Relaxed structures: Ti5Nb5Si6

In Ti5Nb5Si6, one Nb atom in 10 (next to 6 Nb, 5 Si and 4 Ti) was replaced by Mn or Ta. All runs used one cell of 32 atoms, in which the atoms and the lattice relaxed.

Ti5Nb5Si6 (Amm2), relaxed in r2SCAN:
{"group": "Amm2", "cell": {"a": 5.103, "b": 13.189, "c": 7.397}, "sites": [["Nb", "2b", 0.5, 0, 0.5461], ["Nb", "4d", 0, 0.1283, 0.639], ["Nb", "4e", 0.5, 0.1244, 0.8926], ["Si", "2a", 0, 0, 0.3674], ["Si", "2b", 0.5, 0, 0.1703], ["Si", "4d", 0, 0.1963, 0.9659], ["Si", "4e", 0.5, 0.2006, 0.5698], ["Ti", "2a", 0, 0, 0.0017], ["Ti", "8f", 0.2487, 0.1664, 0.2698]]}

Ti5Nb5Si6 (Amm2), relaxed in PBEsol:
{"group": "Amm2", "cell": {"a": 5.064, "b": 13.108, "c": 7.357}, "sites": [["Nb", "2b", 0.5, 0, 0.4533], ["Nb", "4d", 0, 0.1277, 0.3607], ["Nb", "4e", 0.5, 0.1242, 0.107], ["Si", "2a", 0, 0, 0.6337], ["Si", "2b", 0.5, 0, 0.8289], ["Si", "4d", 0, 0.1963, 0.034], ["Si", "4e", 0.5, 0.2004, 0.43], ["Ti", "2a", 0, 0, 0.0008], ["Ti", "8f", 0.2487, 0.1664, 0.7302]]}

Ti5Nb5Si6 (Amm2), relaxed in HSE06:
{"group": "Amm2", "cell": {"a": 5.086, "b": 13.175, "c": 7.357}, "sites": [["Nb", "2b", 0.5, 0, 0.4495], ["Nb", "4d", 0, 0.1288, 0.3618], ["Nb", "4e", 0.5, 0.1245, 0.1076], ["Si", "2a", 0, 0, 0.6323], ["Si", "2b", 0.5, 0, 0.8296], ["Si", "4d", 0, 0.1962, 0.0345], ["Si", "4e", 0.5, 0.2008, 0.4304], ["Ti", "2a", 0, 0, 0.0003], ["Ti", "8f", 0.2486, 0.1661, 0.7302]]}

Ti5Nb5Si6 (Amm2), relaxed in HISS:
{"group": "Amm2", "cell": {"a": 5.072, "b": 13.118, "c": 7.344}, "sites": [["Nb", "2b", 0.5, 0, 0.4521], ["Nb", "4d", 0, 0.129, 0.3608], ["Nb", "4e", 0.5, 0.1239, 0.1088], ["Si", "2a", 0, 0, 0.6311], ["Si", "2b", 0.5, 0, 0.8298], ["Si", "4d", 0, 0.1965, 0.034], ["Si", "4e", 0.5, 0.2012, 0.4309], ["Ti", "2a", 0, 0, 0.9977], ["Ti", "8f", 0.2487, 0.166, 0.7303]]}

Mn substituting for Nb (next to 6 Nb, 5 Si and 4 Ti) in Ti5Nb5Si6 (Amm2), 1 in 10, spin-polarized, relaxed in r2SCAN:
{"group": "Imm2", "cell": {"a": 10.212, "b": 12.948, "c": 7.487}, "sites": [["Mn", "2a", 0, 0, 0.7294], ["Nb", "2b", 0, 0.5, 0.2306], ["Nb", "4d", 0, 0.1208, 0.3574], ["Nb", "4d", 0, 0.3735, 0.8566], ["Nb", "8e", 0.2481, 0.3767, 0.1046], ["Si", "2a", 0, 0, 0.0802], ["Si", "2b", 0, 0.5, 0.5852], ["Si", "4c", 0.2486, 0.5, 0.3809], ["Si", "4d", 0, 0.1948, 0.6798], ["Si", "4d", 0, 0.2996, 0.1813], ["Si", "8e", 0.2482, 0.1973, 0.2816], ["Ti", "4c", 0.2499, 0, 0.2343], ["Ti", "8e", 0.1246, 0.3322, 0.4824], ["Ti", "8e", 0.126, 0.1669, 0.9804]]}

Mn substituting for Nb (next to 6 Nb, 5 Si and 4 Ti) in Ti5Nb5Si6 (Amm2), 1 in 10, spin-polarized, relaxed in PBEsol:
{"group": "Imm2", "cell": {"a": 10.106, "b": 12.734, "c": 7.498}, "sites": [["Mn", "2a", 0, 0, 0.7587], ["Nb", "2b", 0, 0.5, 0.2635], ["Nb", "4d", 0, 0.1157, 0.1399], ["Nb", "4d", 0, 0.3758, 0.6419], ["Nb", "8e", 0.2488, 0.3795, 0.3973], ["Si", "2a", 0, 0, 0.4248], ["Si", "2b", 0, 0.5, 0.9147], ["Si", "4c", 0.2472, 0, 0.6191], ["Si", "4d", 0, 0.1923, 0.8192], ["Si", "4d", 0, 0.2991, 0.3176], ["Si", "8e", 0.2481, 0.1974, 0.2193], ["Ti", "4c", 0.2493, 0, 0.2723], ["Ti", "8e", 0.1249, 0.3315, 0.0174], ["Ti", "8e", 0.1259, 0.168, 0.5202]]}

Mn substituting for Nb (next to 6 Nb, 5 Si and 4 Ti) in Ti5Nb5Si6 (Amm2), 1 in 10, spin-polarized, relaxed in HSE06:
{"group": "Imm2", "cell": {"a": 10.198, "b": 13.073, "c": 7.395}, "sites": [["Mn", "2a", 0, 0, 0.7817], ["Nb", "2b", 0, 0.5, 0.2827], ["Nb", "4d", 0, 0.1256, 0.1443], ["Nb", "4d", 0, 0.3722, 0.6456], ["Nb", "8e", 0.2489, 0.3734, 0.393], ["Si", "2a", 0, 0, 0.4148], ["Si", "2b", 0, 0.5, 0.9177], ["Si", "4c", 0.2465, 0.5, 0.1196], ["Si", "4d", 0, 0.1968, 0.8199], ["Si", "4d", 0, 0.3002, 0.3206], ["Si", "8e", 0.2485, 0.1967, 0.2173], ["Ti", "4c", 0.2488, 0.5, 0.7559], ["Ti", "8e", 0.1246, 0.333, 0.0184], ["Ti", "8e", 0.1262, 0.1658, 0.5186]]}

Mn substituting for Nb (next to 6 Nb, 5 Si and 4 Ti) in Ti5Nb5Si6 (Amm2), 1 in 10, spin-polarized, relaxed in HISS (doubtful):
{"group": "Imm2", "cell": {"a": 10.174, "b": 13.053, "c": 7.378}, "sites": [["Mn", "2a", 0, 0, 0.7828], ["Nb", "2b", 0, 0.5, 0.2837], ["Nb", "4d", 0, 0.1259, 0.1445], ["Nb", "4d", 0, 0.3727, 0.6447], ["Nb", "8e", 0.2487, 0.3735, 0.3933], ["Si", "2a", 0, 0, 0.4144], ["Si", "2b", 0, 0.5, 0.9176], ["Si", "4c", 0.2466, 0.5, 0.1199], ["Si", "4d", 0, 0.1973, 0.8193], ["Si", "4d", 0, 0.2999, 0.3201], ["Si", "8e", 0.2483, 0.1969, 0.2177], ["Ti", "4c", 0.2499, 0.5, 0.7559], ["Ti", "8e", 0.1245, 0.3333, 0.0183], ["Ti", "8e", 0.1261, 0.1656, 0.5185]]}

Ta substituting for Nb (next to 6 Nb, 5 Si and 4 Ti) in Ti5Nb5Si6 (Amm2), 1 in 10, relaxed in r2SCAN:
{"group": "Imm2", "cell": {"a": 10.201, "b": 13.177, "c": 7.396}, "sites": [["Nb", "2b", 0, 0.5, 0.2038], ["Nb", "4d", 0, 0.1241, 0.3581], ["Nb", "4d", 0, 0.3759, 0.8573], ["Nb", "8e", 0.2492, 0.1283, 0.6111], ["Si", "2a", 0, 0, 0.0793], ["Si", "2b", 0, 0.5, 0.5791], ["Si", "4c", 0.2499, 0, 0.8822], ["Si", "4d", 0, 0.2004, 0.6805], ["Si", "4d", 0, 0.2994, 0.1801], ["Si", "8e", 0.2499, 0.3038, 0.7842], ["Ta", "2a", 0, 0, 0.7054], ["Ti", "4c", 0.2495, 0.5, 0.7474], ["Ti", "8e", 0.1256, 0.3335, 0.4802], ["Ti", "8e", 0.1256, 0.1663, 0.9802]]}

Ta substituting for Nb (next to 6 Nb, 5 Si and 4 Ti) in Ti5Nb5Si6 (Amm2), 1 in 10, relaxed in PBEsol:
{"group": "Imm2", "cell": {"a": 10.124, "b": 13.096, "c": 7.36}, "sites": [["Nb", "2b", 0, 0.5, 0.296], ["Nb", "4d", 0, 0.1241, 0.1421], ["Nb", "4d", 0, 0.3762, 0.6427], ["Nb", "8e", 0.2492, 0.1276, 0.8893], ["Si", "2a", 0, 0, 0.421], ["Si", "2b", 0, 0.5, 0.9213], ["Si", "4c", 0.2499, 0.5, 0.1166], ["Si", "4d", 0, 0.2005, 0.8197], ["Si", "4d", 0, 0.2996, 0.3201], ["Si", "8e", 0.2499, 0.3037, 0.716], ["Ta", "2a", 0, 0, 0.7958], ["Ti", "4c", 0.2495, 0.5, 0.7509], ["Ti", "8e", 0.1256, 0.3335, 0.0198], ["Ti", "8e", 0.1256, 0.1664, 0.5199]]}

Ta substituting for Nb (next to 6 Nb, 5 Si and 4 Ti) in Ti5Nb5Si6 (Amm2), 1 in 10, relaxed in HSE06:
{"group": "Imm2", "cell": {"a": 10.166, "b": 13.163, "c": 7.359}, "sites": [["Nb", "2b", 0, 0.5, 0.1992], ["Nb", "4d", 0, 0.1247, 0.3583], ["Nb", "4d", 0, 0.3759, 0.858], ["Nb", "8e", 0.2494, 0.1289, 0.6117], ["Si", "2a", 0, 0, 0.08], ["Si", "2b", 0, 0.5, 0.5792], ["Si", "4c", 0.2497, 0.5, 0.3817], ["Si", "4d", 0, 0.2008, 0.6807], ["Si", "4d", 0, 0.2992, 0.1802], ["Si", "8e", 0.2498, 0.3038, 0.7845], ["Ta", "2a", 0, 0, 0.702], ["Ti", "4c", 0.2499, 0.5, 0.7488], ["Ti", "8e", 0.1256, 0.3337, 0.48], ["Ti", "8e", 0.1257, 0.166, 0.9803]]}

Ta substituting for Nb (next to 6 Nb, 5 Si and 4 Ti) in Ti5Nb5Si6 (Amm2), 1 in 10, relaxed in HISS:
{"group": "Imm2", "cell": {"a": 10.14, "b": 13.107, "c": 7.346}, "sites": [["Nb", "2b", 0, 0.5, 0.2985], ["Nb", "4d", 0, 0.1241, 0.1405], ["Nb", "4d", 0, 0.3764, 0.6409], ["Nb", "8e", 0.2494, 0.1291, 0.8893], ["Si", "2a", 0, 0, 0.4198], ["Si", "2b", 0, 0.5, 0.9206], ["Si", "4c", 0.2498, 0.5, 0.1195], ["Si", "4d", 0, 0.2011, 0.8187], ["Si", "4d", 0, 0.2989, 0.3193], ["Si", "8e", 0.2498, 0.3035, 0.716], ["Ta", "2a", 0, 0, 0.7954], ["Ti", "4c", 0.2499, 0.5, 0.7538], ["Ti", "8e", 0.1256, 0.3338, 0.0198], ["Ti", "8e", 0.1256, 0.166, 0.5195]]}
